Relaxed structures: Si11C

In Si11C, every Si atom was replaced by Ge or Sn. Each began in the structure of Si11C, and the atoms and the lattice relaxed within its symmetry.

Si11C (P3m1), relaxed in optPBE-vdW (VASP):
{"group": "P3m1", "cell": {"a": 3.749, "c": 18.679}, "sites": [["C", "1a", 0, 0, 0.6423], ["Si", "1a", 0, 0, 0.191], ["Si", "1a", 0, 0, 0.3183], ["Si", "1a", 0, 0, 0.5381], ["Si", "1a", 0, 0, 0.8456], ["Si", "1a", 0, 0, 0.9729], ["Si", "1c", "2/3", "1/3", 0.0183], ["Si", "1c", "2/3", "1/3", 0.1456], ["Si", "1c", "2/3", "1/3", 0.3638], ["Si", "1c", "2/3", "1/3", 0.4908], ["Si", "1c", "2/3", "1/3", 0.673], ["Si", "1c", "2/3", "1/3", 0.8003]]}

Si11C (P3m1), relaxed in optB88-vdW (VASP):
{"group": "P3m1", "cell": {"a": 3.738, "c": 18.636}, "sites": [["C", "1a", 0, 0, 0.6423], ["Si", "1a", 0, 0, 0.191], ["Si", "1a", 0, 0, 0.3183], ["Si", "1a", 0, 0, 0.5382], ["Si", "1a", 0, 0, 0.8455], ["Si", "1a", 0, 0, 0.9729], ["Si", "1c", "2/3", "1/3", 0.0183], ["Si", "1c", "2/3", "1/3", 0.1456], ["Si", "1c", "2/3", "1/3", 0.3638], ["Si", "1c", "2/3", "1/3", 0.4908], ["Si", "1c", "2/3", "1/3", 0.673], ["Si", "1c", "2/3", "1/3", 0.8003]]}

Si11C (P3m1), relaxed in HSEsol (our DFT code):
{"group": "P3m1", "cell": {"a": 3.693, "c": 18.472}, "sites": [["C", "1a", 0, 0, 0.6429], ["Si", "1a", 0, 0, 0.1912], ["Si", "1a", 0, 0, 0.3183], ["Si", "1a", 0, 0, 0.5388], ["Si", "1a", 0, 0, 0.8454], ["Si", "1a", 0, 0, 0.9725], ["Si", "1c", "2/3", "1/3", 0.0183], ["Si", "1c", "2/3", "1/3", 0.1454], ["Si", "1c", "2/3", "1/3", 0.3641], ["Si", "1c", "2/3", "1/3", 0.4909], ["Si", "1c", "2/3", "1/3", 0.6725], ["Si", "1c", "2/3", "1/3", 0.7997]]}

Ge11C (P3m1), relaxed in r2SCAN (our DFT code):
{"group": "P3m1", "cell": {"a": 3.887, "c": 19.283}, "sites": [["C", "1a", 0, 0, 0.6426], ["Ge", "1a", 0, 0, 0.1911], ["Ge", "1a", 0, 0, 0.3183], ["Ge", "1a", 0, 0, 0.5383], ["Ge", "1a", 0, 0, 0.8454], ["Ge", "1a", 0, 0, 0.9729], ["Ge", "1c", "2/3", "1/3", 0.0183], ["Ge", "1c", "2/3", "1/3", 0.1456], ["Ge", "1c", "2/3", "1/3", 0.3641], ["Ge", "1c", "2/3", "1/3", 0.4908], ["Ge", "1c", "2/3", "1/3", 0.6722], ["Ge", "1c", "2/3", "1/3", 0.8004]]}

Ge11C (P3m1), relaxed in PBEsol (our DFT code):
{"group": "P3m1", "cell": {"a": 3.881, "c": 19.282}, "sites": [["C", "1a", 0, 0, 0.6432], ["Ge", "1a", 0, 0, 0.1913], ["Ge", "1a", 0, 0, 0.3184], ["Ge", "1a", 0, 0, 0.5391], ["Ge", "1a", 0, 0, 0.845], ["Ge", "1a", 0, 0, 0.9724], ["Ge", "1c", "2/3", "1/3", 0.0182], ["Ge", "1c", "2/3", "1/3", 0.1454], ["Ge", "1c", "2/3", "1/3", 0.3646], ["Ge", "1c", "2/3", "1/3", 0.4913], ["Ge", "1c", "2/3", "1/3", 0.6715], ["Ge", "1c", "2/3", "1/3", 0.7996]]}

Ge11C (P3m1), relaxed in optPBE-vdW (VASP):
{"group": "P3m1", "cell": {"a": 3.952, "c": 19.615}, "sites": [["C", "1a", 0, 0, 0.6424], ["Ge", "1a", 0, 0, 0.1912], ["Ge", "1a", 0, 0, 0.3185], ["Ge", "1a", 0, 0, 0.5386], ["Ge", "1a", 0, 0, 0.8452], ["Ge", "1a", 0, 0, 0.9728], ["Ge", "1c", "2/3", "1/3", 0.0182], ["Ge", "1c", "2/3", "1/3", 0.1456], ["Ge", "1c", "2/3", "1/3", 0.3644], ["Ge", "1c", "2/3", "1/3", 0.4912], ["Ge", "1c", "2/3", "1/3", 0.6719], ["Ge", "1c", "2/3", "1/3", 0.8002]]}

Ge11C (P3m1), relaxed in r2SCAN+SOC (our DFT code):
{"group": "P3m1", "cell": {"a": 3.887, "c": 19.28}, "sites": [["C", "1a", 0, 0, 0.6426], ["Ge", "1a", 0, 0, 0.1911], ["Ge", "1a", 0, 0, 0.3184], ["Ge", "1a", 0, 0, 0.5382], ["Ge", "1a", 0, 0, 0.8454], ["Ge", "1a", 0, 0, 0.9729], ["Ge", "1c", "2/3", "1/3", 0.0183], ["Ge", "1c", "2/3", "1/3", 0.1456], ["Ge", "1c", "2/3", "1/3", 0.3641], ["Ge", "1c", "2/3", "1/3", 0.4909], ["Ge", "1c", "2/3", "1/3", 0.6722], ["Ge", "1c", "2/3", "1/3", 0.8004]]}

Ge11C (P3m1), relaxed in HSE06 (our DFT code):
{"group": "P3m1", "cell": {"a": 3.891, "c": 19.302}, "sites": [["C", "1a", 0, 0, 0.6427], ["Ge", "1a", 0, 0, 0.1911], ["Ge", "1a", 0, 0, 0.3184], ["Ge", "1a", 0, 0, 0.5386], ["Ge", "1a", 0, 0, 0.8452], ["Ge", "1a", 0, 0, 0.9728], ["Ge", "1c", "2/3", "1/3", 0.0182], ["Ge", "1c", "2/3", "1/3", 0.1456], ["Ge", "1c", "2/3", "1/3", 0.3643], ["Ge", "1c", "2/3", "1/3", 0.4911], ["Ge", "1c", "2/3", "1/3", 0.6719], ["Ge", "1c", "2/3", "1/3", 0.8001]]}

Ge11C (P3m1), relaxed in HSEsol (our DFT code):
{"group": "P3m1", "cell": {"a": 3.855, "c": 19.148}, "sites": [["C", "1a", 0, 0, 0.643], ["Ge", "1a", 0, 0, 0.1912], ["Ge", "1a", 0, 0, 0.3184], ["Ge", "1a", 0, 0, 0.5386], ["Ge", "1a", 0, 0, 0.8452], ["Ge", "1a", 0, 0, 0.9726], ["Ge", "1c", "2/3", "1/3", 0.0182], ["Ge", "1c", "2/3", "1/3", 0.1455], ["Ge", "1c", "2/3", "1/3", 0.3643], ["Ge", "1c", "2/3", "1/3", 0.491], ["Ge", "1c", "2/3", "1/3", 0.6719], ["Ge", "1c", "2/3", "1/3", 0.8]]}

Sn11C (P3m1), unstable to distortion according to a learned potential, relaxed in PBEsol (our DFT code):
{"group": "P3m1", "cell": {"a": 4.439, "c": 22.214}, "sites": [["C", "1a", 0, 0, 0.6447], ["Sn", "1a", 0, 0, 0.1929], ["Sn", "1a", 0, 0, 0.3197], ["Sn", "1a", 0, 0, 0.5457], ["Sn", "1a", 0, 0, 0.8429], ["Sn", "1a", 0, 0, 0.9696], ["Sn", "1c", "2/3", "1/3", 0.0181], ["Sn", "1c", "2/3", "1/3", 0.1448], ["Sn", "1c", "2/3", "1/3", 0.3679], ["Sn", "1c", "2/3", "1/3", 0.4942], ["Sn", "1c", "2/3", "1/3", 0.6653], ["Sn", "1c", "2/3", "1/3", 0.7943]]}

Sn11C (P3m1), unstable to distortion according to a learned potential, relaxed in optPBE-vdW (VASP):
{"group": "P3m1", "cell": {"a": 4.537, "c": 22.668}, "sites": [["C", "1a", 0, 0, 0.6438], ["Sn", "1a", 0, 0, 0.1927], ["Sn", "1a", 0, 0, 0.3197], ["Sn", "1a", 0, 0, 0.5451], ["Sn", "1a", 0, 0, 0.8431], ["Sn", "1a", 0, 0, 0.9701], ["Sn", "1c", "2/3", "1/3", 0.0181], ["Sn", "1c", "2/3", "1/3", 0.145], ["Sn", "1c", "2/3", "1/3", 0.3675], ["Sn", "1c", "2/3", "1/3", 0.494], ["Sn", "1c", "2/3", "1/3", 0.6658], ["Sn", "1c", "2/3", "1/3", 0.7951]]}

Sn11C (P3m1), unstable to distortion according to a learned potential, relaxed in optB88-vdW (VASP):
{"group": "P3m1", "cell": {"a": 4.508, "c": 22.561}, "sites": [["C", "1a", 0, 0, 0.6444], ["Sn", "1a", 0, 0, 0.1927], ["Sn", "1a", 0, 0, 0.3196], ["Sn", "1a", 0, 0, 0.5453], ["Sn", "1a", 0, 0, 0.843], ["Sn", "1a", 0, 0, 0.9698], ["Sn", "1c", "2/3", "1/3", 0.0182], ["Sn", "1c", "2/3", "1/3", 0.1449], ["Sn", "1c", "2/3", "1/3", 0.3676], ["Sn", "1c", "2/3", "1/3", 0.494], ["Sn", "1c", "2/3", "1/3", 0.6657], ["Sn", "1c", "2/3", "1/3", 0.7947]]}

Sn11C (P3m1), unstable to distortion according to a learned potential, relaxed in r2SCAN+SOC (our DFT code):
{"group": "P3m1", "cell": {"a": 4.469, "c": 22.256}, "sites": [["C", "1a", 0, 0, 0.6439], ["Sn", "1a", 0, 0, 0.1923], ["Sn", "1a", 0, 0, 0.3194], ["Sn", "1a", 0, 0, 0.5446], ["Sn", "1a", 0, 0, 0.8431], ["Sn", "1a", 0, 0, 0.9704], ["Sn", "1c", "2/3", "1/3", 0.0178], ["Sn", "1c", "2/3", "1/3", 0.145], ["Sn", "1c", "2/3", "1/3", 0.3671], ["Sn", "1c", "2/3", "1/3", 0.4938], ["Sn", "1c", "2/3", "1/3", 0.6668], ["Sn", "1c", "2/3", "1/3", 0.7959]]}

Sn11C (P3m1), unstable to distortion according to a learned potential, relaxed in HSE06 (our DFT code):
{"group": "P3m1", "cell": {"a": 4.464, "c": 22.203}, "sites": [["C", "1a", 0, 0, 0.6435], ["Sn", "1a", 0, 0, 0.1921], ["Sn", "1a", 0, 0, 0.3194], ["Sn", "1a", 0, 0, 0.5442], ["Sn", "1a", 0, 0, 0.8432], ["Sn", "1a", 0, 0, 0.9707], ["Sn", "1c", "2/3", "1/3", 0.0178], ["Sn", "1c", "2/3", "1/3", 0.1451], ["Sn", "1c", "2/3", "1/3", 0.3668], ["Sn", "1c", "2/3", "1/3", 0.4936], ["Sn", "1c", "2/3", "1/3", 0.6673], ["Sn", "1c", "2/3", "1/3", 0.7964]]}

Sn11C (P3m1), unstable to distortion according to a learned potential, relaxed in HSEsol (our DFT code):
{"group": "P3m1", "cell": {"a": 4.414, "c": 21.994}, "sites": [["C", "1a", 0, 0, 0.6439], ["Sn", "1a", 0, 0, 0.1922], ["Sn", "1a", 0, 0, 0.3193], ["Sn", "1a", 0, 0, 0.5443], ["Sn", "1a", 0, 0, 0.8432], ["Sn", "1a", 0, 0, 0.9705], ["Sn", "1c", "2/3", "1/3", 0.0178], ["Sn", "1c", "2/3", "1/3", 0.1449], ["Sn", "1c", "2/3", "1/3", 0.367], ["Sn", "1c", "2/3", "1/3", 0.4935], ["Sn", "1c", "2/3", "1/3", 0.6673], ["Sn", "1c", "2/3", "1/3", 0.7961]]}
